Crystal record: Cu5InF8 (R-3m)

Cu5InF8 was modelled from Ag5InF8 (C2/m) by replacing Ag by Na, then replacing Na by Cu.

r2SCAN: meta-GGA DFT (VASP), gave the structure
PBEsol: plane-wave DFT (GPAW), relaxed for itself
SevenNet-l3i5: machine-learned potential, relaxed for itself

Computing times, on virtual CPUs of a shared Intel Xeon server
Method | k-points | One run
r2SCAN (VASP) | 5×5×5 | not given
r2SCAN (GPAW) | 5×5×5 | 11 min on 8 CPUs
PBEsol (GPAW) | 5×5×5 | 4.1 min on 2 CPUs
SCAN (VASP) | 5×5×5 | not given
MN15-L (VASP) | 5×5×5 | not given
SevenNet-l3i5 | n/a | under 1 s on 1 CPU
One run is the wall time to compute the 14-atom cell from scratch, at fixed geometry with those k-points, plus any analysis of its bands, orbitals and charges, which differs between methods.

A machine-learned potential finds that this structure, once disturbed, distorts and gains at least 87 meV per atom. The density of states is a broadened average over interpolated bands, and can be 20% or more from the value at the Fermi level itself.

The crystal is trigonal (R-3m). Its primitive cell in fractional coordinates:
a, b, c = 5.977, 5.977, 6.841 Å; α, β, γ = 115.9°, 115.9°, 60°
F 0.2338 0.2338 0.7198
F 0.7662 0.7662 0.2802
F 0.2297 0.2297 0.1891
F 0.7703 0.7703 0.8109
F 0.7662 0.2478 0.2802
F 0.2338 0.7522 0.7198
F 0.7522 0.2338 0.7198
F 0.2478 0.7662 0.2802
Cu 0 0 0
Cu 0 0.5 0
Cu 0.5 0 0
Cu 0.3425 0.3425 0.5274
Cu 0.6575 0.6575 0.4726
In 0 0 0.5

At 0 K, PBEsol finds a vibration that is very soft or unstable.

Property | Method and value
Formation energy (eV/atom) | r2SCAN gives −1.487, PBEsol gives −1.210, SevenNet-l3i5 gives −1.346
Volume per atom (Å³) | r2SCAN gives 13.05, PBEsol gives 12.95, SevenNet-l3i5 gives 13.51
Density of states within 0.4 eV of E_F (states/eV per atom) | r2SCAN gives 0.91, PBEsol gives 0.98

It has no band gap in r2SCAN, and the states at the Fermi level are mainly Cu d. Local-orbital LDA in the program SIESTA disagrees on the volume per atom, giving 11.77 Å³.